Crystal record: Ti8Ir2Ga (C2/m)

The starting structure is a calculated one from the Alexandria database (agm003526461).

How was it computed?
Structure relaxed by r2SCAN in our DFT code. Also run on that structure: the hybrid HSE06 (our DFT code). Relaxed separately: PBEsol (our DFT code) and the machine-learned potential MACE-MPA-0.

Computing times, on virtual CPUs of a shared AMD EPYC server
Method | k-points | One run
r2SCAN (our DFT code) | 7×7×5 | 1.8 min on 1 CPU
r2SCAN (VASP) | 7×7×5 | not given
PBEsol (our DFT code) | 7×7×5 | 77 s on 1 CPU
r2SCAN+D3(BJ)+SOC (our DFT code) | 7×7×5 | 1.7 min on 4 CPUs
r2SCAN-L (VASP) | 7×7×5 | not given
HSE06 (our DFT code) | 7×7×5 | 75 s on 8 CPUs
HISS (our DFT code) | 7×7×5 | 86 s on 8 CPUs
MACE-MPA-0 | n/a | under 1 s on 1 CPU
One run is the wall time to compute the 11-atom cell from scratch, at fixed geometry with those k-points, plus any analysis of its bands, orbitals and charges, which differs between methods.

HSE06 tends to make a metal's bands too wide and its moments too large, so a GGA is often nearer to measurement. The density of states is a broadened average over interpolated bands, and can be 20% or more from the value at the Fermi level itself.

Where are the atoms?
data_Ti8Ir2Ga
_symmetry_space_group_name_H-M 'C2/m'
_symmetry_Int_Tables_number 12
_cell_length_a 13.096
_cell_length_b 4.439
_cell_length_c 6.911
_cell_angle_alpha 90
_cell_angle_beta 119.93
_cell_angle_gamma 90
loop_
_atom_site_label
_atom_site_fract_x
_atom_site_fract_y
_atom_site_fract_z
Ti1 0.0933 0 0.4569
Ti2 0.8106 0 0.0687
Ti3 0.6375 0 0.1894
Ti4 0.4412 0 0.2738
Ga1 0 0 0
Ir1 0.2726 0 0.3662

What does the calculation predict?
Property | r2SCAN | HSE06 | PBEsol | MACE-MPA-0
Formation energy (eV/atom) | −0.518 | n/a | −0.481 | −0.472
Volume per atom (Å³) | 15.83 | n/a | 15.42 | 15.79
Bulk modulus (GPa) | n/a | n/a | 155 | 139
Density of states within 0.4 eV of E_F (states/eV per atom) | 0.99 | 0.59 | 1.12 | n/a
Shear modulus (GPa) | n/a | n/a | 56 | 45
Debye temperature from elasticity (K) | n/a | n/a | 351 | 315
Highest phonon at Γ (cm⁻¹) | n/a | n/a | 301 | 249

It has no band gap in r2SCAN, and the states at the Fermi level are mainly Ti d. It has none in HSE06 or HISS either.

What is known of its stability?
At 0 K, PBEsol finds no imaginary vibration at the zone centre.